Relaxed structures: KAuCdSe2

In KAuCdSe2, every Se atom was replaced by S or Te. Each began in the structure of KAuCdSe2, and the atoms and the lattice relaxed within its symmetry.

KAuCdSe2 (P2/c), relaxed in PBEsol (GPAW):
{"group": "P2/c", "cell": {"a": 7.112, "b": 5.54, "c": 7.305, "beta": 105.3}, "sites": [["Au", "2b", 0.5, 0.5, 0], ["Cd", "2f", 0.5, 0.0143, 0.25], ["K", "2e", 0, 0.3106, 0.75], ["Se", "4g", 0.2513, 0.1884, 0.4437]]}

KAuCdSe2 (P2/c), relaxed in mBEEF (VASP):
{"group": "P2/c", "cell": {"a": 7.175, "b": 5.712, "c": 7.516, "beta": 104.61}, "sites": [["Au", "2b", 0.5, 0.5, 0], ["Cd", "2f", 0.5, 0.0159, 0.25], ["K", "2e", 0, 0.3095, 0.75], ["Se", "4g", 0.2622, 0.1955, 0.4506]]}

KAuCdS2 (P2/c), relaxed in PBEsol (GPAW):
{"group": "P2/c", "cell": {"a": 6.918, "b": 5.343, "c": 7.073, "beta": 104.7}, "sites": [["Au", "2b", 0.5, 0.5, 0], ["Cd", "2f", 0.5, 0.0143, 0.25], ["K", "2e", 0, 0.3026, 0.75], ["S", "4g", 0.2584, 0.1895, 0.4473]]}

KAuCdS2 (P2/c), relaxed in mBEEF (VASP):
{"group": "P2/c", "cell": {"a": 6.989, "b": 5.493, "c": 7.254, "beta": 104.25}, "sites": [["Au", "2b", 0.5, 0.5, 0], ["Cd", "2f", 0.5, 0.0186, 0.25], ["K", "2e", 0, 0.3009, 0.75], ["S", "4g", 0.2679, 0.1968, 0.4534]]}

KAuCdTe2 (P2/c), relaxed in PBEsol (GPAW):
{"group": "P2/c", "cell": {"a": 7.244, "b": 6.215, "c": 7.697, "beta": 105.35}, "sites": [["Au", "2b", 0.5, 0.5, 0], ["Cd", "2f", 0.5, 0.0124, 0.75], ["K", "2e", 0, 0.3144, 0.75], ["Te", "4g", 0.2503, 0.196, 0.4353]]}

KAuCdTe2 (P2/c), relaxed in mBEEF (VASP) (doubtful: it relaxed to a cell whose proportions differ from the given one's by over 8%):
{"group": "P2/c", "cell": {"a": 7.291, "b": 6.458, "c": 7.947, "beta": 104.49}, "sites": [["Au", "2b", 0.5, 0.5, 0], ["Cd", "2f", 0.5, 0.0044, 0.75], ["K", "2e", 0, 0.3237, 0.75], ["Te", "4g", 0.2642, 0.2016, 0.447]]}

KAuCdS2 (P2/c), held on the lattice of KAuCdSe2, relaxed in r2SCAN (VASP):
{"group": "P2/c", "cell": {"a": 7.223, "b": 5.598, "c": 7.392, "beta": 104.99}, "sites": [["Au", "2b", 0.5, 0.5, 0], ["Cd", "2f", 0.5, 0.0156, 0.25], ["K", "2e", 0, 0.2891, 0.75], ["S", "4g", 0.2766, 0.1942, 0.4534]]}

KAuCdS2 (P2/c), held on the lattice of KAuCdSe2, relaxed in PBEsol (GPAW):
{"group": "P2/c", "cell": {"a": 7.112, "b": 5.54, "c": 7.305, "beta": 105.29}, "sites": [["Au", "2b", 0.5, 0.5, 0], ["Cd", "2f", 0.5, 0.0181, 0.25], ["K", "2e", 0, 0.291, 0.75], ["S", "4g", 0.2734, 0.1898, 0.4525]]}

KAuCdS2 (P2/c), held on the lattice of KAuCdSe2, relaxed in mBEEF (VASP):
{"group": "P2/c", "cell": {"a": 7.171, "b": 5.712, "c": 7.512, "beta": 104.28}, "sites": [["Au", "2b", 0.5, 0.5, 0], ["Cd", "2f", 0.5, 0.0164, 0.25], ["K", "2e", 0, 0.2941, 0.75], ["S", "4g", 0.2828, 0.1974, 0.4589]]}
